Relaxed structures: CrTe

Biaxial strain was applied to CrTe in the (0001) plane. Positive strain is tensile. The atoms and the rest of the lattice relaxed, so that the only stress is the imposed one.

CrTe (P63/mmc), spin-polarized, relaxed in PBEsol (GPAW):
{"group": "P6_3/mmc", "cell": {"a": 4.029, "c": 5.905}, "sites": [["Cr", "2a", 0, 0, 0], ["Te", "2d", "1/3", "2/3", 0.75]]}

CrTe (P63/mmc), spin-polarized, relaxed in BLYP (VASP):
{"group": "P6_3/mmc", "cell": {"a": 4.225, "c": 6.573}, "sites": [["Cr", "2a", 0, 0, 0], ["Te", "2d", "1/3", "2/3", 0.75]]}

CrTe (P63/mmc), -1% biaxial strain in the (0001) plane, spin-polarized, relaxed in PBEsol (GPAW):
{"group": "P6_3/mmc", "cell": {"a": 3.989, "c": 5.965}, "sites": [["Cr", "2a", 0, 0, 0], ["Te", "2d", "1/3", "2/3", 0.75]]}

CrTe (P63/mmc), -1% biaxial strain in the (0001) plane, spin-polarized, relaxed in BLYP (VASP):
{"group": "P6_3/mmc", "cell": {"a": 4.183, "c": 6.628}, "sites": [["Cr", "2a", 0, 0, 0], ["Te", "2d", "1/3", "2/3", 0.75]]}

CrTe (P63/mmc), -2% biaxial strain in the (0001) plane, spin-polarized, relaxed in PBEsol (GPAW):
{"group": "P6_3/mmc", "cell": {"a": 3.948, "c": 6.019}, "sites": [["Cr", "2a", 0, 0, 0], ["Te", "2d", "1/3", "2/3", 0.75]]}

CrTe (P63/mmc), -2% biaxial strain in the (0001) plane, spin-polarized, relaxed in BLYP (VASP):
{"group": "P6_3/mmc", "cell": {"a": 4.14, "c": 6.688}, "sites": [["Cr", "2a", 0, 0, 0], ["Te", "2d", "1/3", "2/3", 0.75]]}

CrTe (P63/mmc), -3% biaxial strain in the (0001) plane, spin-polarized, relaxed in PBEsol (GPAW):
{"group": "P6_3/mmc", "cell": {"a": 3.908, "c": 6.076}, "sites": [["Cr", "2a", 0, 0, 0], ["Te", "2d", "1/3", "2/3", 0.75]]}

CrTe (P63/mmc), -3% biaxial strain in the (0001) plane, spin-polarized, relaxed in BLYP (VASP):
{"group": "P6_3/mmc", "cell": {"a": 4.098, "c": 6.751}, "sites": [["Cr", "2a", 0, 0, 0], ["Te", "2d", "1/3", "2/3", 0.75]]}

CrTe (P63/mmc), -3% biaxial strain in the (0001) plane, other dimensions held, spin-polarized, relaxed in PBEsol (GPAW):
{"group": "P6_3/mmc", "cell": {"a": 3.908, "c": 5.905}, "sites": [["Cr", "2a", 0, 0, 0], ["Te", "2d", "1/3", "2/3", 0.75]]}

CrTe (P63/mmc), -3% biaxial strain in the (0001) plane, other dimensions held, spin-polarized, relaxed in BLYP (VASP) (doubtful):
{"group": "P6_3/mmc", "cell": {"a": 4.098, "c": 6.572}, "sites": [["Cr", "2a", 0, 0, 0], ["Te", "2d", "1/3", "2/3", 0.75]]}
